Relaxed structures: ZrTe

In ZrTe, every Zr atom was replaced by Ti or Lu. Each began in the structure of ZrTe, and the atoms and the lattice relaxed within its symmetry.

ZrTe (P-6m2), relaxed in r2SCAN (our DFT code):
{"group": "P-6m2", "cell": {"a": 3.806, "c": 3.868}, "sites": [["Te", "1d", "1/3", "2/3", 0.5], ["Zr", "1a", 0, 0, 0]]}

ZrTe (P-6m2), relaxed in optB88-vdW (VASP):
{"group": "P-6m2", "cell": {"a": 3.802, "c": 3.899}, "sites": [["Te", "1d", "1/3", "2/3", 0.5], ["Zr", "1a", 0, 0, 0]]}

ZrTe (P-6m2), relaxed in OFR2 (VASP):
{"group": "P-6m2", "cell": {"a": 3.766, "c": 3.853}, "sites": [["Te", "1d", "1/3", "2/3", 0.5], ["Zr", "1a", 0, 0, 0]]}

ZrTe (P-6m2), relaxed in r2SCAN+D3(BJ)-ATM (our DFT code):
{"group": "P-6m2", "cell": {"a": 3.784, "c": 3.861}, "sites": [["Te", "1d", "1/3", "2/3", 0.5], ["Zr", "1a", 0, 0, 0]]}

TiTe (P-6m2), relaxed in r2SCAN (our DFT code):
{"group": "P-6m2", "cell": {"a": 3.674, "c": 3.635}, "sites": [["Te", "1d", "1/3", "2/3", 0.5], ["Ti", "1a", 0, 0, 0]]}

TiTe (P-6m2), relaxed in PBEsol (our DFT code):
{"group": "P-6m2", "cell": {"a": 3.61, "c": 3.616}, "sites": [["Te", "1d", "1/3", "2/3", 0.5], ["Ti", "1a", 0, 0, 0]]}

TiTe (P-6m2), relaxed in optB88-vdW (VASP):
{"group": "P-6m2", "cell": {"a": 3.685, "c": 3.656}, "sites": [["Te", "1d", "1/3", "2/3", 0.5], ["Ti", "1a", 0, 0, 0]]}

TiTe (P-6m2), relaxed in OFR2 (VASP):
{"group": "P-6m2", "cell": {"a": 3.64, "c": 3.621}, "sites": [["Te", "1d", "1/3", "2/3", 0.5], ["Ti", "1a", 0, 0, 0]]}

TiTe (P-6m2), relaxed in r2SCAN+D3(BJ)-ATM (our DFT code):
{"group": "P-6m2", "cell": {"a": 3.648, "c": 3.625}, "sites": [["Te", "1d", "1/3", "2/3", 0.5], ["Ti", "1a", 0, 0, 0]]}

LuTe (P-6m2), relaxed in r2SCAN (our DFT code):
{"group": "P-6m2", "cell": {"a": 4.011, "c": 3.968}, "sites": [["Lu", "1a", 0, 0, 0], ["Te", "1d", "1/3", "2/3", 0.5]]}

LuTe (P-6m2), relaxed in optB88-vdW (VASP):
{"group": "P-6m2", "cell": {"a": 4.009, "c": 3.993}, "sites": [["Lu", "1a", 0, 0, 0], ["Te", "1d", "1/3", "2/3", 0.5]]}

LuTe (P-6m2), relaxed in OFR2 (VASP):
{"group": "P-6m2", "cell": {"a": 3.962, "c": 3.939}, "sites": [["Lu", "1a", 0, 0, 0], ["Te", "1d", "1/3", "2/3", 0.5]]}

LuTe (P-6m2), relaxed in r2SCAN+D3(BJ)-ATM (our DFT code):
{"group": "P-6m2", "cell": {"a": 3.989, "c": 3.957}, "sites": [["Lu", "1a", 0, 0, 0], ["Te", "1d", "1/3", "2/3", 0.5]]}

TiTe (P-6m2), held on the lattice of ZrTe, relaxed in r2SCAN (our DFT code):
{"group": "P-6m2", "cell": {"a": 3.806, "c": 3.869}, "sites": [["Te", "1d", "1/3", "2/3", 0.5], ["Ti", "1a", 0, 0, 0]]}

TiTe (P-6m2), held on the lattice of ZrTe, relaxed in PBEsol (our DFT code):
{"group": "P-6m2", "cell": {"a": 3.736, "c": 3.854}, "sites": [["Te", "1d", "1/3", "2/3", 0.5], ["Ti", "1a", 0, 0, 0]]}

TiTe (P-6m2), held on the lattice of ZrTe, relaxed in optB88-vdW (VASP):
{"group": "P-6m2", "cell": {"a": 3.802, "c": 3.899}, "sites": [["Te", "1d", "1/3", "2/3", 0.5], ["Ti", "1a", 0, 0, 0]]}

TiTe (P-6m2), held on the lattice of ZrTe, relaxed in OFR2 (VASP):
{"group": "P-6m2", "cell": {"a": 3.766, "c": 3.853}, "sites": [["Te", "1d", "1/3", "2/3", 0.5], ["Ti", "1a", 0, 0, 0]]}

TiTe (P-6m2), held on the lattice of ZrTe, relaxed in r2SCAN+D3(BJ)-ATM (our DFT code):
{"group": "P-6m2", "cell": {"a": 3.784, "c": 3.861}, "sites": [["Te", "1d", "1/3", "2/3", 0.5], ["Ti", "1a", 0, 0, 0]]}
